Relaxed structures: TiNb3C3

In TiNb3C3, every Nb atom was replaced by V or Zr. Each began in the structure of TiNb3C3, and the atoms and the lattice relaxed within its symmetry.

TiNb3C3 (R3m), relaxed in PBEsol (VASP):
{"group": "R3m", "cell": {"a": 3.093, "c": 30.407}, "sites": [["C", "3a", 0, 0, 0.0839], ["C", "3a", 0, 0, 0.5034], ["C", "3a", 0, 0, 0.9946], ["Nb", "3a", 0, 0, 0.2095], ["Nb", "3a", 0, 0, 0.3732], ["Nb", "3a", 0, 0, 0.794], ["Ti", "3a", 0, 0, 0.6263]]}

TiV3C3 (R3m), relaxed in PBEsol (VASP):
{"group": "R3m", "cell": {"a": 2.944, "c": 27.956}, "sites": [["C", "3a", 0, 0, 0.0843], ["C", "3a", 0, 0, 0.5036], ["C", "3a", 0, 0, 0.9983], ["Ti", "3a", 0, 0, 0.6246], ["V", "3a", 0, 0, 0.2059], ["V", "3a", 0, 0, 0.3756], ["V", "3a", 0, 0, 0.7927]]}

TiZr3C3 (R3m), relaxed in r2SCAN (VASP):
{"group": "R3m", "cell": {"a": 3.29, "c": 31.938}, "sites": [["C", "3a", 0, 0, 0.0834], ["C", "3a", 0, 0, 0.5041], ["C", "3a", 0, 0, 0.9929], ["Ti", "3a", 0, 0, 0.6308], ["Zr", "3a", 0, 0, 0.2079], ["Zr", "3a", 0, 0, 0.3748], ["Zr", "3a", 0, 0, 0.7911]]}

TiZr3C3 (R3m), relaxed in PBEsol (VASP):
{"group": "R3m", "cell": {"a": 3.264, "c": 31.539}, "sites": [["C", "3a", 0, 0, 0.0831], ["C", "3a", 0, 0, 0.5041], ["C", "3a", 0, 0, 0.9929], ["Ti", "3a", 0, 0, 0.6305], ["Zr", "3a", 0, 0, 0.2084], ["Zr", "3a", 0, 0, 0.3746], ["Zr", "3a", 0, 0, 0.7914]]}

TiZr3C3 (R3m), held on the lattice of TiNb3C3, relaxed in r2SCAN (VASP):
{"group": "R3m", "cell": {"a": 3.115, "c": 30.681}, "sites": [["C", "3a", 0, 0, 0.083], ["C", "3a", 0, 0, 0.5056], ["C", "3a", 0, 0, 0.9912], ["Ti", "3a", 0, 0, 0.6267], ["Zr", "3a", 0, 0, 0.2123], ["Zr", "3a", 0, 0, 0.3734], ["Zr", "3a", 0, 0, 0.7928]]}

TiZr3C3 (R3m), held on the lattice of TiNb3C3, relaxed in PBEsol (VASP):
{"group": "R3m", "cell": {"a": 3.093, "c": 30.407}, "sites": [["C", "3a", 0, 0, 0.0829], ["C", "3a", 0, 0, 0.5058], ["C", "3a", 0, 0, 0.9909], ["Ti", "3a", 0, 0, 0.6264], ["Zr", "3a", 0, 0, 0.2128], ["Zr", "3a", 0, 0, 0.3732], ["Zr", "3a", 0, 0, 0.793]]}
